Crystal record: YAsO4 (P21/c)

YAsO4 was modelled from ScSbO4 (P21/c) by replacing Sb by As, then replacing Sc by Y.

How was it computed?
r2SCAN: meta-GGA DFT (VASP), gave the structure
HSE06: hybrid DFT (VASP), at the r2SCAN geometry
PBEsol: plane-wave DFT (VASP), relaxed for itself

Computing times, on virtual CPUs of a shared Intel Xeon server
Method | k-points | One run
r2SCAN (VASP) | 5×5×5 | 4.1 min on 1 CPU
PBEsol (VASP) | 5×5×5 | 2.2 min on 1 CPU
rSCAN (VASP) | 5×5×5 | 2.7 min on 2 CPUs
TASK (VASP) | 5×5×5 | 3.7 min on 1 CPU
PBEsol0 (VASP) | 3×3×3 | 3.5 min on 12 CPUs
HSE06 (VASP) | 3×3×3 | 4 min on 12 CPUs
One run is the wall time to compute the 12-atom cell from scratch, at fixed geometry with those k-points, plus any analysis of its bands, orbitals and charges, which differs between methods.

The cell's proportions changed by 22% as it relaxed. A machine-learned potential finds that this structure, once disturbed, distorts and gains at least 20 meV per atom.

Where are the atoms?
Monoclinic, P21/c (No. 14), with a = 5.189 Å, b = 4.978 Å, c = 5.179 Å, β = 99.6°
O 4e (0.195, 0.140, 0.400), 4e (0.643, 0.209, 0.245)
Y 2a (0, 0, 0)
As 2d (1/2, 0, 1/2)

What is known of its stability?
At 0 K, PBEsol finds it unstable, with imaginary vibration at the zone centre (down to 62i cm⁻¹).

What does the calculation predict?
Band gap (eV): r2SCAN gives 2.79, HSE06 gives 3.96, PBEsol gives 2.12
Formation energy (eV/atom): r2SCAN gives −2.433, PBEsol gives −2.308
Volume per atom (Å³): r2SCAN gives 10.99, PBEsol gives 10.99
Bulk modulus (GPa): r2SCAN gives 178, PBEsol gives 172
Harmonic-mean electron mass (m_e): r2SCAN gives 0.489, PBEsol gives 0.468
Harmonic-mean hole mass (m_e): r2SCAN gives 1.38, PBEsol gives 1.32

In r2SCAN the gap is indirect; the valence edge is mainly O p; the conduction edge is mainly O p and As s.

What has been measured?
A sample of this composition has been made, with a cell that fits I41/a (Ledderboge et al., 2018).